Relaxed structures: NaPF6

Films of NaPF6 with (001) faces were cut to different thicknesses. Each has the bulk's composition, and bare surfaces. The in-plane lattice was held at the bulk's, and all atoms relaxed.

NaPF6 (Fm-3m), relaxed in PBEsol (VASP):
{"group": "Fm-3m", "cell": {"a": 7.819}, "sites": [["F", "24e", 0, 0, 0.2079], ["Na", "4b", 0, 0, 0.5], ["P", "4a", 0, 0, 0]]}

The (001) surface of NaPF6 (Fm-3m), 3.9 Å film, relaxed in PBEsol (VASP):
8
Lattice="5.5292 0 0 0 5.5292 0 0 0 16.2505" pbc="T T F"
F 2.765 2.765 6.524
Na 0 0 8.125
F 1.602 1.602 8.125
F 3.928 1.602 8.125
P 2.765 2.765 8.125
F 1.602 3.928 8.125
F 3.928 3.928 8.125
F 2.765 2.765 9.727

The (001) surface of NaPF6 (Fm-3m), 7.8 Å film, relaxed in PBEsol (VASP):
16
Lattice="5.5292 0 0 0 5.5292 0 0 0 20.1601" pbc="T T F"
F 2.765 2.765 6.395
F 1.609 1.609 8.018
F 3.92 1.609 8.018
P 2.765 2.765 7.986
F 1.609 3.92 8.018
F 3.92 3.92 8.018
Na 0 0 8.273
F 2.765 2.765 9.627
F 0 0 10.533
Na 2.765 2.765 11.887
F 1.156 1.156 12.143
F 4.373 1.156 12.143
F 1.156 4.373 12.143
F 4.373 4.373 12.143
P 0 0 12.174
F 0 0 13.765

The (001) surface of NaPF6 (Fm-3m), 11.7 Å film, relaxed in PBEsol (VASP):
24
Lattice="5.5292 0 0 0 5.5292 0 0 0 24.0698" pbc="T T F"
F 2.765 2.765 6.447
P 2.765 2.765 8.044
F 1.609 1.609 8.066
F 3.92 1.609 8.066
F 1.609 3.92 8.066
F 3.92 3.92 8.066
Na 0 0 8.166
F 2.765 2.765 9.679
F 0 0 10.411
P 0 0 12.035
F 1.149 1.149 12.035
F 4.38 1.149 12.035
Na 2.765 2.765 12.035
F 1.149 4.38 12.035
F 4.38 4.38 12.035
F 0 0 13.659
F 2.765 2.765 14.391
Na 0 0 15.904
F 1.609 1.609 16.003
F 3.92 1.609 16.003
P 2.765 2.765 16.026
F 1.609 3.92 16.003
F 3.92 3.92 16.003
F 2.765 2.765 17.622
